Relaxed structures: HfCoNiSi2

Biaxial strain was applied to HfCoNiSi2 in the (110) plane. Positive strain is tensile. The atoms and the rest of the lattice relaxed, so that the only stress is the imposed one.

HfCoNiSi2 (I-4m2), spin-polarized, relaxed in PBEsol (GPAW):
{"group": "I-4m2", "cell": {"a": 3.696, "c": 9.655}, "sites": [["Co", "2c", 0, 0.5, 0.25], ["Hf", "2a", 0, 0, 0], ["Ni", "2d", 0, 0.5, 0.75], ["Si", "4e", 0, 0, 0.3809]]}

HfCoNiSi2 (I-4m2), +1.2% biaxial strain in the (110) plane, spin-polarized, relaxed in PBEsol (GPAW):
{"group": "F222", "cell": {"a": 5.177, "b": 5.291, "c": 9.769}, "sites": [["Co", "4c", 0.25, 0.25, 0.25], ["Hf", "4a", 0, 0, 0], ["Ni", "4d", 0.25, 0.25, 0.75], ["Si", "8g", 0, 0, 0.3812]]}

HfCoNiSi2 (I-4m2), +2.4% biaxial strain in the (110) plane, spin-polarized, relaxed in PBEsol (GPAW):
{"group": "F222", "cell": {"a": 5.134, "b": 5.353, "c": 9.885}, "sites": [["Co", "4c", 0.25, 0.25, 0.25], ["Hf", "4a", 0, 0, 0], ["Ni", "4d", 0.25, 0.25, 0.75], ["Si", "8g", 0, 0, 0.3813]]}

HfCoNiSi2 (I-4m2), +3.6% biaxial strain in the (110) plane, spin-polarized, relaxed in PBEsol (GPAW):
{"group": "F222", "cell": {"a": 5.098, "b": 5.416, "c": 10.001}, "sites": [["Co", "4c", 0.25, 0.25, 0.25], ["Hf", "4a", 0, 0, 0], ["Ni", "4d", 0.25, 0.25, 0.75], ["Si", "8g", 0, 0, 0.3812]]}

HfCoNiSi2 (I-4m2), +3.6% biaxial strain in the (110) plane, other dimensions held, spin-polarized, relaxed in PBEsol (GPAW):
{"group": "F222", "cell": {"a": 5.228, "b": 5.416, "c": 10.001}, "sites": [["Co", "4c", 0.25, 0.25, 0.25], ["Hf", "4a", 0, 0, 0], ["Ni", "4d", 0.25, 0.25, 0.75], ["Si", "8g", 0, 0, 0.3804]]}
